Relaxed structures: Ga3BP4

In Ga3BP4, every Ga atom was replaced by Al or In. Each began in the structure of Ga3BP4, and the atoms and the lattice relaxed within its symmetry.

Ga3BP4 (Pmm2), relaxed in HSE06 (our DFT code):
{"group": "Pmm2", "cell": {"a": 3.67, "b": 7.397, "c": 5.274}, "sites": [["B", "1c", 0.5, 0, 0.5104], ["Ga", "1d", 0.5, 0.5, 0.4969], ["Ga", "2g", 0, 0.2307, 0.0011], ["P", "1a", 0, 0, 0.3064], ["P", "1b", 0, 0.5, 0.2275], ["P", "2h", 0.5, 0.2207, 0.7283]]}

Ga3BP4 (Pmm2), relaxed in LDA (CP2K):
{"group": "Pmm2", "cell": {"a": 3.633, "b": 7.317, "c": 5.218}, "sites": [["B", "1c", 0.5, 0, 0.5097], ["Ga", "1d", 0.5, 0.5, 0.4974], ["Ga", "2g", 0, 0.2305, 0.0011], ["P", "1a", 0, 0, 0.3067], ["P", "1b", 0, 0.5, 0.2273], ["P", "2h", 0.5, 0.2208, 0.7283]]}

Al3BP4 (Pmm2), relaxed in HSE06 (our DFT code):
{"group": "Pmm2", "cell": {"a": 3.664, "b": 7.431, "c": 5.303}, "sites": [["Al", "1d", 0.5, 0.5, 0.4984], ["Al", "2g", 0, 0.2308, 0.0019], ["B", "1c", 0.5, 0, 0.5097], ["P", "1a", 0, 0, 0.306], ["P", "1b", 0, 0.5, 0.2273], ["P", "2h", 0.5, 0.2204, 0.7275]]}

In3BP4 (Pmm2), relaxed in HSE06 (our DFT code):
{"group": "Pmm2", "cell": {"a": 3.875, "b": 7.863, "c": 5.642}, "sites": [["B", "1c", 0.5, 0, 0.5184], ["In", "1d", 0.5, 0.5, 0.4967], ["In", "2g", 0, 0.2217, 0.0026], ["P", "1a", 0, 0, 0.3295], ["P", "1b", 0, 0.5, 0.2162], ["P", "2h", 0.5, 0.2091, 0.717]]}

In3BP4 (Pmm2), relaxed in LDA (CP2K):
{"group": "Pmm2", "cell": {"a": 3.833, "b": 7.783, "c": 5.589}, "sites": [["B", "1c", 0.5, 0, 0.5175], ["In", "1d", 0.5, 0.5, 0.4973], ["In", "2g", 0, 0.2205, 0.0029], ["P", "1a", 0, 0, 0.3319], ["P", "1b", 0, 0.5, 0.215], ["P", "2h", 0.5, 0.2088, 0.7163]]}

In3BP4 (Pmm2), held on the lattice of Ga3BP4, relaxed in HSE06 (our DFT code):
{"group": "Pmm2", "cell": {"a": 3.671, "b": 7.401, "c": 5.271}, "sites": [["B", "1c", 0.5, 0, 0.5066], ["In", "1d", 0.5, 0.5, 0.5066], ["In", "2g", 0, 0.2188, 0.0034], ["P", "1a", 0, 0, 0.3374], ["P", "1b", 0, 0.5, 0.2137], ["P", "2h", 0.5, 0.2083, 0.7145]]}

In3BP4 (Pmm2), held on the lattice of Ga3BP4, relaxed in LDA (CP2K):
{"group": "Pmm2", "cell": {"a": 3.634, "b": 7.323, "c": 5.213}, "sites": [["B", "1c", 0.5, 0, 0.5052], ["In", "1d", 0.5, 0.5, 0.5064], ["In", "2g", 0, 0.2166, 0.004], ["P", "1a", 0, 0, 0.3425], ["P", "1b", 0, 0.5, 0.2112], ["P", "2h", 0.5, 0.208, 0.7134]]}
